Relaxed structures: BaCuSi

In BaCuSi, every Cu atom was replaced by Li, Ag or Au. Each began in the structure of BaCuSi, and the atoms and the lattice relaxed within its symmetry.

BaCuSi (P63/mmc), relaxed in r2SCAN (our DFT code):
{"group": "P6_3/mmc", "cell": {"a": 4.176, "c": 9.998}, "sites": [["Ba", "2a", 0, 0, 0], ["Cu", "2c", "1/3", "2/3", 0.25], ["Si", "2d", "1/3", "2/3", 0.75]]}

BaCuSi (P63/mmc), relaxed in vdW-DF3-opt2 (Quantum ESPRESSO):
{"group": "P6_3/mmc", "cell": {"a": 4.159, "c": 9.878}, "sites": [["Ba", "2a", 0, 0, 0], ["Cu", "2c", "1/3", "2/3", 0.25], ["Si", "2d", "1/3", "2/3", 0.75]]}

BaCuSi (P63/mmc), relaxed in AM05 (VASP):
{"group": "P6_3/mmc", "cell": {"a": 4.135, "c": 9.849}, "sites": [["Ba", "2a", 0, 0, 0], ["Cu", "2c", "1/3", "2/3", 0.25], ["Si", "2d", "1/3", "2/3", 0.75]]}

BaCuSi (P63/mmc), relaxed in r2SCAN+SOC (our DFT code):
{"group": "P6_3/mmc", "cell": {"a": 4.175, "c": 9.998}, "sites": [["Ba", "2a", 0, 0, 0], ["Cu", "2c", "1/3", "2/3", 0.25], ["Si", "2d", "1/3", "2/3", 0.75]]}

BaCuSi (P63/mmc), relaxed in HSE06 (our DFT code):
{"group": "P6_3/mmc", "cell": {"a": 4.208, "c": 10.01}, "sites": [["Ba", "2a", 0, 0, 0], ["Cu", "2c", "1/3", "2/3", 0.25], ["Si", "2d", "1/3", "2/3", 0.75]]}

BaCuSi (P63/mmc), relaxed in HSE12s+SOC (our DFT code):
{"group": "P6_3/mmc", "cell": {"a": 4.227, "c": 9.993}, "sites": [["Ba", "2a", 0, 0, 0], ["Cu", "2c", "1/3", "2/3", 0.25], ["Si", "2d", "1/3", "2/3", 0.75]]}

BaCuSi (P63/mmc), relaxed in BLYP (SIESTA):
{"group": "P6_3/mmc", "cell": {"a": 4.314, "c": 10.084}, "sites": [["Ba", "2a", 0, 0, 0], ["Cu", "2c", "1/3", "2/3", 0.25], ["Si", "2d", "1/3", "2/3", 0.75]]}

BaLiSi (P63/mmc), relaxed in r2SCAN (our DFT code):
{"group": "P6_3/mmc", "cell": {"a": 4.696, "c": 9.145}, "sites": [["Ba", "2a", 0, 0, 0], ["Li", "2c", "1/3", "2/3", 0.25], ["Si", "2d", "1/3", "2/3", 0.75]]}

BaLiSi (P63/mmc), relaxed in AM05 (VASP):
{"group": "P6_3/mmc", "cell": {"a": 4.733, "c": 8.556}, "sites": [["Ba", "2a", 0, 0, 0], ["Li", "2c", "1/3", "2/3", 0.25], ["Si", "2d", "1/3", "2/3", 0.75]]}

BaLiSi (P63/mmc), relaxed in r2SCAN+SOC (our DFT code):
{"group": "P6_3/mmc", "cell": {"a": 4.701, "c": 9.107}, "sites": [["Ba", "2a", 0, 0, 0], ["Li", "2c", "1/3", "2/3", 0.25], ["Si", "2d", "1/3", "2/3", 0.75]]}

BaLiSi (P63/mmc), relaxed in HSE06 (our DFT code):
{"group": "P6_3/mmc", "cell": {"a": 4.584, "c": 9.6}, "sites": [["Ba", "2a", 0, 0, 0], ["Li", "2c", "1/3", "2/3", 0.25], ["Si", "2d", "1/3", "2/3", 0.75]]}

BaLiSi (P63/mmc), relaxed in HSE12s+SOC (our DFT code) (doubtful: it relaxed to a cell whose proportions differ from the given one's by over 8%):
{"group": "P6_3/mmc", "cell": {"a": 4.824, "c": 8.5}, "sites": [["Ba", "2a", 0, 0, 0], ["Li", "2c", "1/3", "2/3", 0.25], ["Si", "2d", "1/3", "2/3", 0.75]]}

BaLiSi (P63/mmc), relaxed in BLYP (SIESTA):
{"group": "P6_3/mmc", "cell": {"a": 4.792, "c": 9.246}, "sites": [["Ba", "2a", 0, 0, 0], ["Li", "2c", "1/3", "2/3", 0.25], ["Si", "2d", "1/3", "2/3", 0.75]]}

BaAgSi (P63/mmc), relaxed in AM05 (VASP):
{"group": "P6_3/mmc", "cell": {"a": 4.378, "c": 9.769}, "sites": [["Ag", "2c", "1/3", "2/3", 0.25], ["Ba", "2a", 0, 0, 0], ["Si", "2d", "1/3", "2/3", 0.75]]}

BaAgSi (P63/mmc), relaxed in HSE06 (our DFT code):
{"group": "P6_3/mmc", "cell": {"a": 4.435, "c": 9.97}, "sites": [["Ag", "2c", "1/3", "2/3", 0.25], ["Ba", "2a", 0, 0, 0], ["Si", "2d", "1/3", "2/3", 0.75]]}

BaAgSi (P63/mmc), relaxed in HSE12s+SOC (our DFT code):
{"group": "P6_3/mmc", "cell": {"a": 4.445, "c": 9.958}, "sites": [["Ag", "2c", "1/3", "2/3", 0.25], ["Ba", "2a", 0, 0, 0], ["Si", "2d", "1/3", "2/3", 0.75]]}

BaAgSi (P63/mmc), relaxed in BLYP (SIESTA):
{"group": "P6_3/mmc", "cell": {"a": 4.585, "c": 10.051}, "sites": [["Ag", "2c", "1/3", "2/3", 0.25], ["Ba", "2a", 0, 0, 0], ["Si", "2d", "1/3", "2/3", 0.75]]}

BaAuSi (P63/mmc), relaxed in PBEsol (our DFT code):
{"group": "P6_3/mmc", "cell": {"a": 4.292, "c": 9.875}, "sites": [["Au", "2c", "1/3", "2/3", 0.25], ["Ba", "2a", 0, 0, 0], ["Si", "2d", "1/3", "2/3", 0.75]]}

BaAuSi (P63/mmc), relaxed in vdW-DF3-opt2 (Quantum ESPRESSO):
{"group": "P6_3/mmc", "cell": {"a": 4.343, "c": 9.891}, "sites": [["Au", "2c", "1/3", "2/3", 0.25], ["Ba", "2a", 0, 0, 0], ["Si", "2d", "1/3", "2/3", 0.75]]}

BaAuSi (P63/mmc), relaxed in AM05 (VASP):
{"group": "P6_3/mmc", "cell": {"a": 4.292, "c": 9.907}, "sites": [["Au", "2c", "1/3", "2/3", 0.25], ["Ba", "2a", 0, 0, 0], ["Si", "2d", "1/3", "2/3", 0.75]]}

BaAuSi (P63/mmc), relaxed in r2SCAN+SOC (our DFT code):
{"group": "P6_3/mmc", "cell": {"a": 4.322, "c": 10.014}, "sites": [["Au", "2c", "1/3", "2/3", 0.25], ["Ba", "2a", 0, 0, 0], ["Si", "2d", "1/3", "2/3", 0.75]]}

BaAuSi (P63/mmc), relaxed in HSE06 (our DFT code):
{"group": "P6_3/mmc", "cell": {"a": 4.331, "c": 10.08}, "sites": [["Au", "2c", "1/3", "2/3", 0.25], ["Ba", "2a", 0, 0, 0], ["Si", "2d", "1/3", "2/3", 0.75]]}

BaAuSi (P63/mmc), relaxed in HSE12s+SOC (our DFT code):
{"group": "P6_3/mmc", "cell": {"a": 4.317, "c": 10.086}, "sites": [["Au", "2c", "1/3", "2/3", 0.25], ["Ba", "2a", 0, 0, 0], ["Si", "2d", "1/3", "2/3", 0.75]]}

BaAuSi (P63/mmc), relaxed in BLYP (SIESTA):
{"group": "P6_3/mmc", "cell": {"a": 4.507, "c": 10.09}, "sites": [["Au", "2c", "1/3", "2/3", 0.25], ["Ba", "2a", 0, 0, 0], ["Si", "2d", "1/3", "2/3", 0.75]]}

BaAgSi (P63/mmc), held on the lattice of BaCuSi, relaxed in r2SCAN (our DFT code):
{"group": "P6_3/mmc", "cell": {"a": 4.176, "c": 9.998}, "sites": [["Ag", "2c", "1/3", "2/3", 0.25], ["Ba", "2a", 0, 0, 0], ["Si", "2d", "1/3", "2/3", 0.75]]}

BaAgSi (P63/mmc), held on the lattice of BaCuSi, relaxed in PBEsol (our DFT code):
{"group": "P6_3/mmc", "cell": {"a": 4.123, "c": 9.831}, "sites": [["Ag", "2c", "1/3", "2/3", 0.25], ["Ba", "2a", 0, 0, 0], ["Si", "2d", "1/3", "2/3", 0.75]]}

BaAgSi (P63/mmc), held on the lattice of BaCuSi, relaxed in AM05 (VASP):
{"group": "P6_3/mmc", "cell": {"a": 4.135, "c": 9.849}, "sites": [["Ag", "2c", "1/3", "2/3", 0.25], ["Ba", "2a", 0, 0, 0], ["Si", "2d", "1/3", "2/3", 0.75]]}

BaAgSi (P63/mmc), held on the lattice of BaCuSi, relaxed in r2SCAN+SOC (our DFT code):
{"group": "P6_3/mmc", "cell": {"a": 4.175, "c": 9.998}, "sites": [["Ag", "2c", "1/3", "2/3", 0.25], ["Ba", "2a", 0, 0, 0], ["Si", "2d", "1/3", "2/3", 0.75]]}

BaAgSi (P63/mmc), held on the lattice of BaCuSi, relaxed in HSE06 (our DFT code):
{"group": "P6_3/mmc", "cell": {"a": 4.208, "c": 10.009}, "sites": [["Ag", "2c", "1/3", "2/3", 0.25], ["Ba", "2a", 0, 0, 0], ["Si", "2d", "1/3", "2/3", 0.75]]}

BaAgSi (P63/mmc), held on the lattice of BaCuSi, relaxed in HSE12s+SOC (our DFT code):
{"group": "P6_3/mmc", "cell": {"a": 4.227, "c": 9.993}, "sites": [["Ag", "2c", "1/3", "2/3", 0.25], ["Ba", "2a", 0, 0, 0], ["Si", "2d", "1/3", "2/3", 0.75]]}

BaAgSi (P63/mmc), held on the lattice of BaCuSi, relaxed in BLYP (SIESTA):
{"group": "P6_3/mmc", "cell": {"a": 4.314, "c": 10.084}, "sites": [["Ag", "2c", "1/3", "2/3", 0.25], ["Ba", "2a", 0, 0, 0], ["Si", "2d", "1/3", "2/3", 0.75]]}
